MgCuZnO3 (P3m1)

This crystal was built from MgCdZnO3 (P3m1; itself made from ZnO by substitution) by replacing Cd by Cu.

How was it computed?
The geometry is from PBEsol (420 eV cutoff) under symmetry constraints. Single-point runs followed with the hybrid HSE03. Values from the machine-learned potential MACE-MPA-0 follow a separate relaxation.

Computing times, on virtual CPUs of a shared Intel Xeon (Granite Rapids) server
Method | k-points | One run
PBEsol | 13×13×5 | 2.8 min on 1 CPU
HSE03 | 7×7×3 | 3.4 min on 4 CPUs
MACE-MPA-0 | n/a | 1.1 s on 1 CPU
One run is the wall time to compute the 6-atom cell from scratch, at fixed geometry with those k-points, plus any analysis of its bands, orbitals and charges, which differs between methods.

The density of states is a broadened average over interpolated bands, and can be 20% or more from the value at the Fermi level itself. PBEsol often misses the gap of magnetic compounds like this one. The spins were started parallel, and another order may lie lower.

Where are the atoms?
The crystal is trigonal (P3m1). Its primitive cell in fractional coordinates:
a, b, c = 3.212, 3.212, 7.779 Å; α, β, γ = 90°, 90°, 120°
O 0.6667 0.3333 0.9177
O 0.3333 0.6667 0.5864
O 0 0 0.2555
Mg 0.6667 0.3333 0.66
Zn 0 0 0.0004
Cu 0.3333 0.6667 0.33

What is known of its stability?
At 0 K, PBEsol finds no imaginary vibration at the zone centre.

What does the calculation predict?
Formation energy (eV/atom): PBEsol gives −1.475, MACE-MPA-0 gives −1.596
Spin moment per atom (μB): PBEsol gives 0.07, HSE03 gives 0.17
Volume per atom (Å³): PBEsol gives 11.59, MACE-MPA-0 gives 12.23
Bulk modulus (GPa): PBEsol gives 137, MACE-MPA-0 gives 116
Density of states at E_F (states/eV per atom): PBEsol gives 0.53
Shear modulus (GPa): PBEsol gives 34, MACE-MPA-0 gives 31
Highest phonon at Γ (cm⁻¹): PBEsol gives 562, MACE-MPA-0 gives 510

It has no band gap in PBEsol.